Relaxed structures: HfS2

A second layer was laid on a sheet of HfS2, in different stackings. The atoms and the in-plane lattice relaxed, and the threefold axis kept the layers from sliding.

A sheet of HfS2, relaxed in PBE+D3(BJ) (VASP):
3
Lattice="3.6103 0 0 -1.8051 3.1266 0 0 0 15.9081" pbc="T T F"
S 0 2.084 6.5
Hf 0 0 7.954
S 1.805 1.042 9.408

A sheet of HfS2, relaxed in LDA (Quantum ESPRESSO):
3
Lattice="3.5581 0 0 -1.779 3.0814 0 0 0 15.9081" pbc="T T F"
S 0 2.054 6.521
Hf 0 0 7.954
S 1.779 1.027 9.387

A sheet of HfS2, two layers, parallel, S over Hf, relaxed in PBE+D3(BJ) (VASP):
6
Lattice="3.6068 0 0 -1.8034 3.1236 0 0 0 21.8148" pbc="T T F"
S 1.803 1.041 6.489
Hf 0 2.082 7.943
S 0 0 9.394
S 0 2.082 12.42
Hf 0 0 13.872
S 1.803 1.041 15.326

A sheet of HfS2, two layers, parallel, S over Hf, relaxed in LDA (Quantum ESPRESSO):
6
Lattice="3.5578 0 0 -1.7789 3.0811 0 0 0 21.8148" pbc="T T F"
S 1.779 1.027 6.545
Hf 0 2.054 7.978
S 0 0 9.414
S 0 2.054 12.401
Hf 0 0 13.837
S 1.779 1.027 15.27

A sheet of HfS2, two layers, parallel, S over S, relaxed in PBE+D3(BJ) (VASP):
6
Lattice="3.6058 0 0 -1.8029 3.1227 0 0 0 22.5148" pbc="T T F"
S 1.803 1.041 6.64
Hf 0 2.082 8.096
S 0 0 9.547
S 0 0 12.968
Hf 1.803 1.041 14.419
S 0 2.082 15.875

A sheet of HfS2, two layers, parallel, S over S, relaxed in LDA (Quantum ESPRESSO):
6
Lattice="3.5573 0 0 -1.7787 3.0807 0 0 0 22.5148" pbc="T T F"
S 1.779 1.027 6.691
Hf 0 2.054 8.125
S 0 0 9.559
S 0 0 12.956
Hf 1.779 1.027 14.39
S 0 2.054 15.824

A sheet of HfS2, two layers, turned 180°, S over Hf, relaxed in PBE+D3(BJ) (VASP):
6
Lattice="3.6062 0 0 -1.8031 3.1231 0 0 0 21.8148" pbc="T T F"
S 1.803 1.041 6.524
Hf 0 2.082 7.978
S 0 0 9.43
S 0 2.082 12.385
Hf 1.803 1.041 13.836
S 0 0 15.291

A sheet of HfS2, two layers, turned 180°, S over Hf, relaxed in LDA (Quantum ESPRESSO):
6
Lattice="3.5566 0 0 -1.7783 3.0801 0 0 0 21.8148" pbc="T T F"
S 1.778 1.027 6.59
Hf 0 2.053 8.023
S 0 0 9.46
S 0 2.053 12.354
Hf 1.778 1.027 13.791
S 0 0 15.225

A sheet of HfS2, two layers, turned 180°, S over S, relaxed in PBE+D3(BJ) (VASP):
6
Lattice="3.6059 0 0 -1.803 3.1228 0 0 0 22.5148" pbc="T T F"
S 1.803 1.041 6.641
Hf 0 2.082 8.097
S 0 0 9.548
S 0 0 12.967
Hf 0 2.082 14.418
S 1.803 1.041 15.873

A sheet of HfS2, two layers, turned 180°, S over S, relaxed in LDA (Quantum ESPRESSO):
6
Lattice="3.5571 0 0 -1.7785 3.0805 0 0 0 22.5148" pbc="T T F"
S 1.779 1.027 6.695
Hf 0 2.054 8.129
S 0 0 9.563
S 0 0 12.952
Hf 0 2.054 14.386
S 1.779 1.027 15.82
